Monoclinic ScHf2VC4 from first principles

This crystal was derived from ScHf2TaC4 (P2/m) by replacing Ta by V.

How was it computed?
VASP relaxed the cell in r2SCAN, with PBE PAW potentials (C, Sc_sv, V_sv, Hf_pv), a 520 eV cutoff, Gaussian smearing of 0.1 eV. A copy was also relaxed with PBEsol (VASP), the machine-learned potential PET-OMAD-S and BEEF-vdW (VASP).

Computing times, on virtual CPUs of a shared Intel Xeon server
Method | k-points | One run
r2SCAN (VASP) | 7×12×7 | not given
PBEsol (VASP) | 7×12×7 | not given
BEEF-vdW (VASP) | 7×12×7 | not given
PET-OMAD-S | n/a | under 1 s on 1 CPU
PBEsol+DMFT (w2dynamics) | 10×6×6 | 7.5 min on 8 CPUs
One run is the wall time to compute the 8-atom cell from scratch, at fixed geometry with those k-points, plus any analysis of its bands, orbitals and charges, which differs between methods. DMFT's k-points and times are for primitive cells, which can have fewer atoms, and one run covers its bands and all the iterations of its loop.

The formation energy's elemental references include diamond-cubic C. BEEF-vdW is a GGA with nonlocal correlation for dispersion forces, fitted with surface chemistry in mind. The density of states is a broadened average over interpolated bands, and can be 20% or more from the value at the Fermi level itself.

Where are the atoms?
data_ScHf2VC4
_symmetry_space_group_name_H-M 'P2/m'
_symmetry_Int_Tables_number 10
_cell_length_a 5.491
_cell_length_b 3.201
_cell_length_c 5.548
_cell_angle_alpha 90
_cell_angle_beta 109.16
_cell_angle_gamma 90
loop_
_atom_site_label
_atom_site_fract_x
_atom_site_fract_y
_atom_site_fract_z
C1 0.2377 0 0.7363
C2 0.2449 0.5 0.2618
Sc1 0 0 0
Hf1 0.5 0.5 0
Hf2 0.5 0 0.5
V1 0 0.5 0.5

What does the calculation predict?
Formation energy (eV/atom): r2SCAN gives −0.825, PBEsol gives −0.701, PET-OMAD-S gives −0.702, BEEF-vdW gives −0.682
Volume per atom (Å³): r2SCAN gives 11.52, PBEsol gives 11.25, PET-OMAD-S gives 11.25, BEEF-vdW gives 11.60
Bulk modulus (GPa): PET-OMAD-S gives 231
Density of states at E_F (states/eV per atom): r2SCAN gives 0.17, PBEsol gives 0.20, BEEF-vdW gives 0.20

It has no band gap in r2SCAN, and the states at the Fermi level are mainly C p and V d. Dynamical mean-field theory (PBEsol+DMFT in w2dynamics; U = 4.9 eV and J = 0.64 eV on V d) describes the paramagnet at 600 K. Such results depend on U and J. The paramagnet is a Fermi liquid. It has a mass enhancement of 1.1 and no large unscreened d moment.

What is known of its stability?
At 0 K, PET-OMAD-S finds no imaginary vibration in a supercell of 32 atoms.